Magnetic moments of RbMnF5 (Pmc21)

The starting structure is that of RbCrF5 (Pmc21), with Cr replaced by Mn.

VASP relaxed the atoms and the lattice in PBE+U, with PBE PAW potentials (F, Mn_pv, Rb_sv), a 520 eV cutoff, Gaussian smearing of 0.05 eV, U = 3.9 eV on Mn d and 4×3×2 k-points along the computed cell's own vectors. r2SCAN was run once at that geometry, with no U, from the same starting spins. The spins are collinear and spin–orbit coupling is left out, so no moment has an orbital part. An atom's moment is the part within a sphere round it, so the atoms' moments needn't add up to the cell's. In a test, such moments on V to Ni lay typically 0.2 to 0.4 μB from measured ordered moments. In a test, a search of spin orders like the one below ended with antiparallel spins for three in four known antiferromagnets, and with parallel ones for seven in eight ferromagnets.

Computing times, on virtual CPUs of a shared Intel Xeon server
Method | k-points | Work | Runs | Total CPU time
PBE+U (VASP) | 4×3×2 | 1 cell of 28 atoms, relaxed | 4 | 4.3 h
r2SCAN (VASP) | 4×3×2 | 1 cell of 28 atoms, fixed geometry | 1 | 2.8 h
A total includes any relaxation, mostly from another method's geometry, and further runs for band edges, spin states, other properties or references, whose cells and meshes can differ.

The PBE+U formation energy is against the pure elements, each relaxed by the same method but with no U on Mn. It includes the fitted corrections of Wang et al. (2021) that the Materials Project uses: −0.462 eV for each F and −1.668 eV for each Mn. In a test on known compounds, such values lay typically 0.05 eV per atom from measured enthalpies, and over 0.18 in one case of ten. It doesn't show whether the crystal is stable against other compounds.

The crystal is orthorhombic (Pmc21). Its 28-atom cell in fractional coordinates:
a, b, c = 5.435, 7.861, 10.911 Å; α, β, γ = 90°, 90°, 90°
F 0.2637 0.5389 0.9255
F 0.7503 0.6836 0.2428
F 0.2363 0.0213 0.2271
F 0.7503 0.3164 0.7428
F 0.5 0.2547 0.9513
F 0.7637 0.9787 0.7271
F 0.5 0.5952 0.7261
F 0.2363 0.9787 0.7271
F 0 0.8319 0.0739
F 0.7637 0.0213 0.2271
F 0.5 0.4048 0.2261
F 0.7363 0.4611 0.4255
F 0.2497 0.6836 0.2428
F 0 0.8743 0.4045
F 0 0.1681 0.5739
F 0.2497 0.3164 0.7428
F 0 0.1257 0.9045
F 0.2637 0.4611 0.4255
F 0.5 0.7453 0.4513
F 0.7363 0.5389 0.9255
Mn 0 0.8622 0.239
Mn 0.5 0.571 0.3428
Mn 0.5 0.429 0.8428
Mn 0 0.1378 0.739
Rb 0.5 0.8904 0.9654
Rb 0.5 0.1096 0.4654
Rb 0 0.3451 0.1177
Rb 0 0.6549 0.6177

Spin moments in μB, in the same order of atoms:
PBE+U: −0.01 −0.01 −0.01 −0.01 0.02 −0.01 0.00 −0.01 0.01 −0.01 0.00 −0.01 −0.01 0.02 0.01 −0.01 0.02 −0.01 0.02 −0.01 2.96 2.96 2.96 2.96 0.00 0.00 0.00 0.00
r2SCAN: 0.02 0.01 0.02 0.01 0.05 0.02 0.03 0.02 0.04 0.02 0.03 0.02 0.01 0.05 0.04 0.01 0.05 0.02 0.05 0.02 2.80 2.80 2.80 2.80 0.00 0.00 0.00 0.00

Property | Method and value
Net spin moment of the 28-atom cell | PBE+U gives 12.00 μB, r2SCAN gives 12.00 μB
Formation energy | PBE+U gives −2.780 eV/atom
Volume | PBE+U gives 16.65 Å³ per atom

In PBE+U the state given has parallel spins, and a gap at the computed k-points. Its spins started with sizes of 5 μB on Mn. The crystal was first relaxed from a start with parallel spins, and two other patterns of signs were then tried at that geometry. The first state is the one given. The nearest other had antiparallel spins that cancel, and lay within 1 meV per atom of Mn of it, above or below. So small a difference leaves the true order open. The relaxation kept the symmetry of the atoms and their starting spins. Any distortions of under 0.02 Å were then averaged out.